Computed properties of Ir4Co5Ni (P-6m2)

This crystal was modelled from Rh4Co5Ni (P-6m2; itself made from Co by substitution) by replacing Rh by Ir.

How was it computed?
PBEsol: plane-wave DFT (VASP), gave the structure
MACE-MPA-0: machine-learned potential, relaxed for itself
r2SCAN: meta-GGA DFT (GPAW), at the PBEsol geometry

Computing times, on virtual CPUs of a shared Intel Xeon server
Method | k-points | One run
PBEsol (VASP) | 14×14×2 | not given
r2SCAN (GPAW) | 14×14×2 | 12 min on 8 CPUs
MS-B86bl (VASP) | 14×14×2 | not given
MACE-MPA-0 | n/a | under 1 s on 1 CPU
PBEsol+DMFT (w2dynamics) | 20×20×2 | not given
One run is the wall time to compute the 10-atom cell from scratch, at fixed geometry with those k-points, plus any analysis of its bands, orbitals and charges, which differs between methods. DMFT's k-points and times are for primitive cells, which can have fewer atoms, and one run covers its bands and all the iterations of its loop.

The density of states is a broadened average over interpolated bands, and can be 20% or more from the value at the Fermi level itself. The spins were started parallel, and another order may lie lower.

Where are the atoms?
The crystal is hexagonal (P-6m2). Its primitive cell in POSCAR format:
Ir4Co5Ni
1.0
1.3127 0 2.2736
1.3127 0 -2.2736
0 20.4144 0
Co Ni Ir
5 1 4
Direct
0.3333 0.6667 0.9065
0.3333 0.6667 0.0935
0.6667 0.3333 0.4071
0.3333 0.6667 0.5
0.6667 0.3333 0.5929
0.6667 0.3333 0
0.6667 0.3333 0.1944
0.3333 0.6667 0.3058
0.3333 0.6667 0.6942
0.6667 0.3333 0.8056

What is known of its stability?
At 0 K, MACE-MPA-0 finds no imaginary vibration at the zone centre. In PBEsol it is unstable against its elements.

What does the calculation predict?
Formation energy (eV/atom): PBEsol gives 0.092, MACE-MPA-0 gives 0.075
Spin moment per atom (μB): PBEsol gives 0.90, r2SCAN gives 1.11
Volume per atom (Å³): PBEsol gives 12.19, MACE-MPA-0 gives 12.71
Bulk modulus (GPa): MACE-MPA-0 gives 264
Density of states at E_F (states/eV per atom): PBEsol gives 1.10, r2SCAN gives 0.98

It has no band gap in PBEsol, and the states at the Fermi level are mainly Co d and Ir d. Dynamical mean-field theory (PBEsol+DMFT in w2dynamics; U = 7.3 eV and J = 0.88 eV on Co d; U = 8.5 eV and J = 0.93 eV on Ni d) describes the paramagnet at 600 K. Such results depend on U and J. The paramagnet is a Fermi liquid. It has a mass enhancement of 2.1 and unscreened d moments of up to 0.9 μB.